Relaxed structures: GeSi7C4

One point defect at a time was put into GeSi7C4: Si vacancy (site 3 of 7); Ge-on-Si antisite (site 3 of 7); Si vacancy (site 6 of 7). The perfect cell has 36 atoms. Its lattice was held, and the atoms relaxed.

GeSi7C4 (P3m1), relaxed in rev-vdW-DF2 (VASP):
{"group": "P3m1", "cell": {"a": 3.219, "c": 17.378}, "sites": [["C", "1a", 0, 0, 0.1563], ["C", "1a", 0, 0, 0.7306], ["C", "1b", "1/3", "2/3", 0.4426], ["C", "1c", "2/3", "1/3", 0.3002], ["Ge", "1c", "2/3", "1/3", 0.9014], ["Si", "1a", 0, 0, 0.2655], ["Si", "1a", 0, 0, 0.6217], ["Si", "1b", "1/3", "2/3", 0.1222], ["Si", "1b", "1/3", "2/3", 0.5513], ["Si", "1b", "1/3", "2/3", 0.9868], ["Si", "1c", "2/3", "1/3", 0.4087], ["Si", "1c", "2/3", "1/3", 0.7628]]}

A neutral Si vacancy (site 3 of 7) in GeSi7C4 (P3m1), 36-atom cell, relaxed in rev-vdW-DF2 (VASP):
{"group": "P31m", "cell": {"a": 5.575, "c": 17.378}, "sites": [["C", "1a", 0, 0, 0.4503], ["C", "2b", "1/3", "2/3", 0.4495], ["C", "3c", 0, 0.33, 0.7291], ["C", "3c", 0, 0.3332, 0.1616], ["C", "3c", 0, 0.6657, 0.3066], ["Ge", "3c", 0, 0.666, 0.9029], ["Si", "1a", 0, 0, 0.1278], ["Si", "1a", 0, 0, 0.9902], ["Si", "2b", "1/3", "2/3", 0.1281], ["Si", "2b", "1/3", "2/3", 0.5568], ["Si", "2b", "1/3", "2/3", 0.9903], ["Si", "3c", 0, 0.2605, 0.619], ["Si", "3c", 0, 0.3331, 0.2727], ["Si", "3c", 0, 0.6638, 0.7615], ["Si", "3c", 0, 0.6772, 0.4174]]}

A neutral Ge-on-Si antisite (site 3 of 7) in GeSi7C4 (P3m1), 36-atom cell, relaxed in rev-vdW-DF2 (VASP):
{"group": "P31m", "cell": {"a": 5.575, "c": 17.378}, "sites": [["C", "1a", 0, 0, 0.296], ["C", "2b", "1/3", "2/3", 0.2997], ["C", "3c", 0, 0.347, 0.4443], ["C", "3c", 0, 0.6658, 0.155], ["C", "3c", 0, 0.6669, 0.7316], ["Ge", "1a", 0, 0, 0.4093], ["Ge", "1a", 0, 0, 0.9024], ["Ge", "2b", "1/3", "2/3", 0.9016], ["Si", "1a", 0, 0, 0.7643], ["Si", "2b", "1/3", "2/3", 0.4086], ["Si", "2b", "1/3", "2/3", 0.7635], ["Si", "3c", 0, 0.333, 0.121], ["Si", "3c", 0, 0.3342, 0.9857], ["Si", "3c", 0, 0.3381, 0.5526], ["Si", "3c", 0, 0.6658, 0.2641], ["Si", "3c", 0, 0.6715, 0.6227]]}

A neutral Si vacancy (site 6 of 7) in GeSi7C4 (P3m1), 36-atom cell, relaxed in rev-vdW-DF2 (VASP):
{"group": "P31m", "cell": {"a": 5.575, "c": 17.378}, "sites": [["C", "1a", 0, 0, 0.3022], ["C", "2b", "1/3", "2/3", 0.3027], ["C", "3c", 0, 0.3328, 0.4468], ["C", "3c", 0, 0.6542, 0.7358], ["C", "3c", 0, 0.6657, 0.1571], ["Ge", "1a", 0, 0, 0.7909], ["Ge", "2b", "1/3", "2/3", 0.9114], ["Si", "1a", 0, 0, 0.4115], ["Si", "2b", "1/3", "2/3", 0.4116], ["Si", "2b", "1/3", "2/3", 0.7685], ["Si", "3c", 0, 0.257, 0.9842], ["Si", "3c", 0, 0.332, 0.121], ["Si", "3c", 0, 0.3365, 0.5562], ["Si", "3c", 0, 0.666, 0.2666], ["Si", "3c", 0, 0.6704, 0.6282]]}
